Relaxed structures: Sr2Sn2Bi

In Sr2Sn2Bi, every Sn atom was replaced by Ga or In. Each began in the structure of Sr2Sn2Bi, and the atoms and the lattice relaxed within its symmetry.

Sr2Sn2Bi (Cmmm), relaxed in PBEsol (our DFT code):
{"group": "Cmmm", "cell": {"a": 4.529, "b": 15.853, "c": 4.527}, "sites": [["Bi", "2c", 0, 0.5, 0.5], ["Sn", "4j", 0, 0.3042, 0.5], ["Sr", "4i", 0, 0.1221, 0]]}

Sr2Sn2Bi (Cmmm), relaxed in BLYP (SIESTA):
{"group": "Cmmm", "cell": {"a": 4.652, "b": 16.567, "c": 4.753}, "sites": [["Bi", "2c", 0, 0.5, 0.5], ["Sn", "4j", 0, 0.3052, 0.5], ["Sr", "4i", 0, 0.1225, 0]]}

Sr2Ga2Bi (Cmmm), relaxed in PBEsol (our DFT code):
{"group": "Cmmm", "cell": {"a": 4.288, "b": 14.742, "c": 4.498}, "sites": [["Bi", "2c", 0, 0.5, 0.5], ["Ga", "4j", 0, 0.292, 0.5], ["Sr", "4i", 0, 0.1232, 0]]}

Sr2Ga2Bi (Cmmm), relaxed in BLYP (SIESTA):
{"group": "Cmmm", "cell": {"a": 4.447, "b": 15.529, "c": 4.631}, "sites": [["Bi", "2c", 0, 0.5, 0.5], ["Ga", "4j", 0, 0.2918, 0.5], ["Sr", "4i", 0, 0.1233, 0]]}

Sr2In2Bi (Cmmm), unstable to distortion according to a learned potential, relaxed in PBEsol (our DFT code):
{"group": "Cmmm", "cell": {"a": 4.792, "b": 16.181, "c": 4.024}, "sites": [["Bi", "2c", 0, 0.5, 0.5], ["In", "4j", 0, 0.298, 0.5], ["Sr", "4i", 0, 0.1142, 0]]}

Sr2In2Bi (Cmmm), unstable to distortion according to a learned potential, relaxed in BLYP (SIESTA):
{"group": "Cmmm", "cell": {"a": 4.897, "b": 17.154, "c": 4.237}, "sites": [["Bi", "2c", 0, 0.5, 0.5], ["In", "4j", 0, 0.2985, 0.5], ["Sr", "4i", 0, 0.1139, 0]]}

Sr2Ga2Bi (Cmmm), held on the lattice of Sr2Sn2Bi, relaxed in r2SCAN (our DFT code):
{"group": "Cmmm", "cell": {"a": 4.551, "b": 16.013, "c": 4.636}, "sites": [["Bi", "2c", 0, 0.5, 0.5], ["Ga", "4j", 0, 0.2881, 0.5], ["Sr", "4i", 0, 0.1219, 0]]}

Sr2Ga2Bi (Cmmm), held on the lattice of Sr2Sn2Bi, relaxed in PBEsol (our DFT code):
{"group": "Cmmm", "cell": {"a": 4.529, "b": 15.853, "c": 4.527}, "sites": [["Bi", "2c", 0, 0.5, 0.5], ["Ga", "4j", 0, 0.2905, 0.5], ["Sr", "4i", 0, 0.1219, 0]]}

Sr2Ga2Bi (Cmmm), held on the lattice of Sr2Sn2Bi, relaxed in BLYP (SIESTA):
{"group": "Cmmm", "cell": {"a": 4.652, "b": 16.567, "c": 4.753}, "sites": [["Bi", "2c", 0, 0.5, 0.5], ["Ga", "4j", 0, 0.29, 0.5], ["Sr", "4i", 0, 0.1218, 0]]}
